Computed properties of Zr2GaS4 (P2/m)

Zr2GaS4 was modelled from Zr2InS4 (P2/m) by replacing In by Ga.

We optimised the atoms and lattice with plane-wave PBEsol, keeping the symmetry. For comparison we relaxed it with the hybrid HSE06.

Computing times, on virtual CPUs of a shared AMD EPYC server
Method | k-points | One run
PBEsol | 6×10×5 | 45 s on 1 CPU
r2SCAN | 6×10×5 | 88 s on 1 CPU
HSE06 | 5×8×4 | 75 s on 2 CPUs
One run is the wall time to compute the 7-atom cell from scratch, at fixed geometry with those k-points, plus any analysis of its bands, orbitals and charges, which differs between methods.

The formation energy's elemental references include the S8 molecule. The resistivity is only the part that phonons cause in a perfect, ordered crystal, by the Boltzmann equation with harmonic phonons and no thermal expansion. In tests, half of 74 compounds measured 1.1 to 2 times r2SCAN's value, or 1.2 to 2.1 times PBEsol's, in part from their defects. A quarter measured more, carbides often several times as much, and a few about a third less than was computed. The mean over directions is the inverse of the mean conductivity, and is near a polycrystal's value. HSE06 tends to make a metal's bands too wide and its moments too large, so a GGA is often nearer to measurement.

Method | Formation energy (eV/atom) | Volume per atom (Å³) | Resistivity from phonons at 300 K (mean over directions), in μΩ cm | Bulk modulus (GPa)
PBEsol | −1.344 | 22.75 | 90.4 | 39
HSE06 | −1.434 | 24.16 | n/a | n/a

It has no band gap in PBEsol, and the states at the Fermi level are mainly Zr d. It has none in HSE06 either. The tight-binding model GFN1-xTB has no result, as it relaxes the parent to another structure.

At 0 K, PBEsol finds no imaginary vibration in a supercell of 112 atoms, though r2SCAN in a DFT program finds an imaginary vibration in a supercell of 112 atoms, which may only come from too few k-points.

The crystal is monoclinic (P2/m). Its primitive cell in extended XYZ format, in Å:
7
Lattice="6.1772 0 0.0191 0 3.5631 0 -0.2636 0 7.2357" pbc="T T T"
S 1.93 0 2.106
S 3.984 0 5.149
S 0.885 1.782 5.162
S 5.029 1.782 2.093
Zr -0.132 0 3.618
Zr 2.957 1.782 3.627
Ga 0 0 0